Relaxed structures: VW

The V and W atoms of VW were arranged in different patterns on the sites that they share. All patterns used one cell of 8 atoms, and the atoms and the lattice relaxed.

VW (R-3m), relaxed in PBEsol (GPAW):
{"group": "R-3m", "cell": {"a": 8.713, "c": 5.247}, "sites": [["V", "3a", 0, 0, 0], ["V", "9d", 0, 0.5, 0.5], ["W", "3b", 0, 0, 0.5], ["W", "9e", 0, 0.5, 0]]}

VW (I41/amd), relaxed in PBEsol (GPAW):
{"group": "I4_1/amd", "origin": 2, "cell": {"a": 6.138, "c": 6.127}, "sites": [["V", "8d", 0, 0, 0.5], ["W", "8c", 0, 0, 0]]}
